Relaxed structures: PtSn2

In PtSn2, one Pt atom in 8 was replaced by Al or Sb. All runs used one cell of 24 atoms, in which the atoms and the lattice relaxed.

Al substituting for Pt in PtSn2 (Fm-3m), 1 in 8, relaxed in r2SCAN (VASP):
{"group": "Fm-3m", "cell": {"a": 13.035}, "sites": [["Al", "4a", 0, 0, 0], ["Pt", "4b", 0, 0, 0.5], ["Pt", "24d", 0, 0.25, 0.25], ["Sn", "32f", 0.125, 0.125, 0.375], ["Sn", "32f", 0.1269, 0.1269, 0.1269]]}

Al substituting for Pt in PtSn2 (Fm-3m), 1 in 8, relaxed in PBEsol (GPAW):
{"group": "Fm-3m", "cell": {"a": 12.962}, "sites": [["Al", "4a", 0, 0, 0], ["Pt", "4b", 0, 0, 0.5], ["Pt", "24d", 0, 0.25, 0.25], ["Sn", "32f", 0.1249, 0.1249, 0.3751], ["Sn", "32f", 0.127, 0.127, 0.127]]}

Sb substituting for Pt in PtSn2 (Fm-3m), 1 in 8, relaxed in r2SCAN (VASP):
{"group": "Fm-3m", "cell": {"a": 13.172}, "sites": [["Pt", "4b", 0, 0, 0.5], ["Pt", "24d", 0, 0.25, 0.25], ["Sb", "4a", 0, 0, 0], ["Sn", "32f", 0.1233, 0.1233, 0.3767], ["Sn", "32f", 0.1333, 0.1333, 0.1333]]}

Sb substituting for Pt in PtSn2 (Fm-3m), 1 in 8, relaxed in PBEsol (GPAW):
{"group": "Fm-3m", "cell": {"a": 13.092}, "sites": [["Pt", "4b", 0, 0, 0.5], ["Pt", "24d", 0, 0.25, 0.25], ["Sb", "4a", 0, 0, 0], ["Sn", "32f", 0.1234, 0.1234, 0.3766], ["Sn", "32f", 0.1333, 0.1333, 0.1333]]}
